Relaxed structures: Ni3GeS4

In Ni3GeS4, every Ni atom was replaced by Zn or Pt. Each began in the structure of Ni3GeS4, and the atoms and the lattice relaxed within its symmetry.

Ni3GeS4 (Pmm2), relaxed in N12 (VASP):
{"group": "Pmm2", "cell": {"a": 3.581, "b": 7.117, "c": 5.138}, "sites": [["Ge", "1b", 0, 0.5, 0.4828], ["Ni", "1a", 0, 0, 0.5432], ["Ni", "2h", 0.5, 0.2498, 0.0129], ["S", "1c", 0.5, 0, 0.7712], ["S", "1d", 0.5, 0.5, 0.7743], ["S", "2g", 0, 0.2308, 0.2559]]}

Ni3GeS4 (Pmm2), relaxed in r2SCAN+rVV10 (our DFT code):
{"group": "Pmm2", "cell": {"a": 3.58, "b": 7.136, "c": 5.142}, "sites": [["Ge", "1b", 0, 0.5, 0.4821], ["Ni", "1a", 0, 0, 0.5426], ["Ni", "2h", 0.5, 0.2501, 0.013], ["S", "1c", 0.5, 0, 0.7711], ["S", "1d", 0.5, 0.5, 0.778], ["S", "2g", 0, 0.2287, 0.2547]]}

Ni3GeS4 (Pmm2), relaxed in HSE06 (our DFT code):
{"group": "Pmm2", "cell": {"a": 3.596, "b": 6.929, "c": 5.247}, "sites": [["Ge", "1b", 0, 0.5, 0.467], ["Ni", "1a", 0, 0, 0.5663], ["Ni", "2h", 0.5, 0.2658, 0.012], ["S", "1c", 0.5, 0, 0.7874], ["S", "1d", 0.5, 0.5, 0.7471], ["S", "2g", 0, 0.225, 0.2587]]}

Ni3GeS4 (Pmm2), relaxed in HISS (our DFT code):
{"group": "Pmm2", "cell": {"a": 3.558, "b": 6.873, "c": 5.302}, "sites": [["Ge", "1b", 0, 0.5, 0.4632], ["Ni", "1a", 0, 0, 0.5728], ["Ni", "2h", 0.5, 0.2708, 0.007], ["S", "1c", 0.5, 0, 0.7963], ["S", "1d", 0.5, 0.5, 0.7368], ["S", "2g", 0, 0.2257, 0.263]]}

Zn3GeS4 (Pmm2), unstable to distortion according to a learned potential, relaxed in PBEsol (our DFT code):
{"group": "Pmm2", "cell": {"a": 3.817, "b": 7.972, "c": 5.528}, "sites": [["Ge", "1b", 0, 0.5, 0.5147], ["S", "1c", 0.5, 0, 0.7501], ["S", "1d", 0.5, 0.5, 0.8194], ["S", "2g", 0, 0.2263, 0.2473], ["Zn", "1a", 0, 0, 0.5069], ["Zn", "2h", 0.5, 0.2323, 0.0117]]}

Zn3GeS4 (Pmm2), unstable to distortion according to a learned potential, relaxed in N12 (VASP):
{"group": "Pmm2", "cell": {"a": 3.821, "b": 7.97, "c": 5.524}, "sites": [["Ge", "1b", 0, 0.5, 0.5167], ["S", "1c", 0.5, 0, 0.75], ["S", "1d", 0.5, 0.5, 0.8172], ["S", "2g", 0, 0.2267, 0.2472], ["Zn", "1a", 0, 0, 0.506], ["Zn", "2h", 0.5, 0.2325, 0.0124]]}

Zn3GeS4 (Pmm2), unstable to distortion according to a learned potential, relaxed in r2SCAN+rVV10 (our DFT code):
{"group": "Pmm2", "cell": {"a": 3.817, "b": 8.054, "c": 5.513}, "sites": [["Ge", "1b", 0, 0.5, 0.5138], ["S", "1c", 0.5, 0, 0.7503], ["S", "1d", 0.5, 0.5, 0.8203], ["S", "2g", 0, 0.2251, 0.2479], ["Zn", "1a", 0, 0, 0.5061], ["Zn", "2h", 0.5, 0.2317, 0.0114]]}

Zn3GeS4 (Pmm2), unstable to distortion according to a learned potential, relaxed in HSE06 (our DFT code):
{"group": "Pmm2", "cell": {"a": 3.862, "b": 8.114, "c": 5.575}, "sites": [["Ge", "1b", 0, 0.5, 0.5161], ["S", "1c", 0.5, 0, 0.7503], ["S", "1d", 0.5, 0.5, 0.8161], ["S", "2g", 0, 0.2266, 0.2482], ["Zn", "1a", 0, 0, 0.5054], ["Zn", "2h", 0.5, 0.2316, 0.0124]]}

Zn3GeS4 (Pmm2), unstable to distortion according to a learned potential, relaxed in HISS (our DFT code):
{"group": "Pmm2", "cell": {"a": 3.831, "b": 8.109, "c": 5.527}, "sites": [["Ge", "1b", 0, 0.5, 0.5156], ["S", "1c", 0.5, 0, 0.7503], ["S", "1d", 0.5, 0.5, 0.817], ["S", "2g", 0, 0.2252, 0.2481], ["Zn", "1a", 0, 0, 0.5052], ["Zn", "2h", 0.5, 0.2308, 0.0124]]}

Pt3GeS4 (Pmm2), unstable to distortion according to a learned potential, relaxed in PBEsol (our DFT code):
{"group": "Pmm2", "cell": {"a": 3.74, "b": 7.039, "c": 5.724}, "sites": [["Ge", "1b", 0, 0.5, 0.4609], ["Pt", "1a", 0, 0, 0.5756], ["Pt", "2h", 0.5, 0.291, 0.0187], ["S", "1c", 0.5, 0, 0.8044], ["S", "1d", 0.5, 0.5, 0.7169], ["S", "2g", 0, 0.2231, 0.257]]}

Pt3GeS4 (Pmm2), unstable to distortion according to a learned potential, relaxed in N12 (VASP):
{"group": "Pmm2", "cell": {"a": 3.753, "b": 7.044, "c": 5.688}, "sites": [["Ge", "1b", 0, 0.5, 0.4614], ["Pt", "1a", 0, 0, 0.5786], ["Pt", "2h", 0.5, 0.2925, 0.0176], ["S", "1c", 0.5, 0, 0.805], ["S", "1d", 0.5, 0.5, 0.7123], ["S", "2g", 0, 0.2279, 0.2584]]}

Pt3GeS4 (Pmm2), unstable to distortion according to a learned potential, relaxed in r2SCAN+rVV10 (our DFT code):
{"group": "Pmm2", "cell": {"a": 3.693, "b": 7.025, "c": 5.814}, "sites": [["Ge", "1b", 0, 0.5, 0.4597], ["Pt", "1a", 0, 0, 0.5797], ["Pt", "2h", 0.5, 0.2962, 0.0133], ["S", "1c", 0.5, 0, 0.8105], ["S", "1d", 0.5, 0.5, 0.7103], ["S", "2g", 0, 0.2269, 0.2612]]}

Pt3GeS4 (Pmm2), unstable to distortion according to a learned potential, relaxed in HSE06 (our DFT code):
{"group": "Pmm2", "cell": {"a": 3.605, "b": 7.037, "c": 5.919}, "sites": [["Ge", "1b", 0, 0.5, 0.4559], ["Pt", "1a", 0, 0, 0.5854], ["Pt", "2h", 0.5, 0.2999, 0.0025], ["S", "1c", 0.5, 0, 0.8195], ["S", "1d", 0.5, 0.5, 0.7072], ["S", "2g", 0, 0.2303, 0.268]]}

Pt3GeS4 (Pmm2), unstable to distortion according to a learned potential, relaxed in HISS (our DFT code) (doubtful: it relaxed to a cell whose proportions differ from the given one's by over 8%):
{"group": "Pmm2", "cell": {"a": 3.545, "b": 7.004, "c": 5.976}, "sites": [["Ge", "1b", 0, 0.5, 0.4558], ["Pt", "1a", 0, 0, 0.5897], ["Pt", "2h", 0.5, 0.3033, 0.9954], ["S", "1c", 0.5, 0, 0.8234], ["S", "1d", 0.5, 0.5, 0.7041], ["S", "2g", 0, 0.2326, 0.2727]]}

Pt3GeS4 (Pmm2), held on the lattice of Ni3GeS4, relaxed in r2SCAN (our DFT code):
{"group": "Pmm2", "cell": {"a": 3.597, "b": 7.165, "c": 5.157}, "sites": [["Ge", "1b", 0, 0.5, 0.419], ["Pt", "1a", 0, 0, 0.5915], ["Pt", "2h", 0.5, 0.3014, 0.0143], ["S", "1c", 0.5, 0, 0.8398], ["S", "1d", 0.5, 0.5, 0.6829], ["S", "2g", 0, 0.2166, 0.2737]]}

Pt3GeS4 (Pmm2), held on the lattice of Ni3GeS4, relaxed in PBEsol (our DFT code):
{"group": "Pmm2", "cell": {"a": 3.568, "b": 7.182, "c": 5.099}, "sites": [["Ge", "1b", 0, 0.5, 0.3932], ["Pt", "1a", 0, 0, 0.6048], ["Pt", "2h", 0.5, 0.3037, 0.015], ["S", "1c", 0.5, 0, 0.8548], ["S", "1d", 0.5, 0.5, 0.6756], ["S", "2g", 0, 0.2062, 0.2753]]}

Pt3GeS4 (Pmm2), held on the lattice of Ni3GeS4, relaxed in N12 (VASP):
{"group": "Pmm2", "cell": {"a": 3.582, "b": 7.117, "c": 5.138}, "sites": [["Ge", "1b", 0, 0.5, 0.4], ["Pt", "1a", 0, 0, 0.6019], ["Pt", "2h", 0.5, 0.3039, 0.0174], ["S", "1c", 0.5, 0, 0.8482], ["S", "1d", 0.5, 0.5, 0.6761], ["S", "2g", 0, 0.2094, 0.2741]]}

Pt3GeS4 (Pmm2), held on the lattice of Ni3GeS4, relaxed in r2SCAN+rVV10 (our DFT code):
{"group": "Pmm2", "cell": {"a": 3.58, "b": 7.136, "c": 5.141}, "sites": [["Ge", "1b", 0, 0.5, 0.4143], ["Pt", "1a", 0, 0, 0.5946], ["Pt", "2h", 0.5, 0.3024, 0.0141], ["S", "1c", 0.5, 0, 0.8435], ["S", "1d", 0.5, 0.5, 0.6799], ["S", "2g", 0, 0.2146, 0.2742]]}

Pt3GeS4 (Pmm2), held on the lattice of Ni3GeS4, relaxed in HSE06 (our DFT code):
{"group": "Pmm2", "cell": {"a": 3.595, "b": 6.928, "c": 5.252}, "sites": [["Ge", "1b", 0, 0.5, 0.4306], ["Pt", "1a", 0, 0, 0.5921], ["Pt", "2h", 0.5, 0.3003, 0.016], ["S", "1c", 0.5, 0, 0.8322], ["S", "1d", 0.5, 0.5, 0.6847], ["S", "2g", 0, 0.2171, 0.2688]]}

Pt3GeS4 (Pmm2), held on the lattice of Ni3GeS4, relaxed in HISS (our DFT code):
{"group": "Pmm2", "cell": {"a": 3.557, "b": 6.873, "c": 5.304}, "sites": [["Ge", "1b", 0, 0.5, 0.4363], ["Pt", "1a", 0, 0, 0.59], ["Pt", "2h", 0.5, 0.3009, 0.0123], ["S", "1c", 0.5, 0, 0.832], ["S", "1d", 0.5, 0.5, 0.6862], ["S", "2g", 0, 0.2201, 0.27]]}
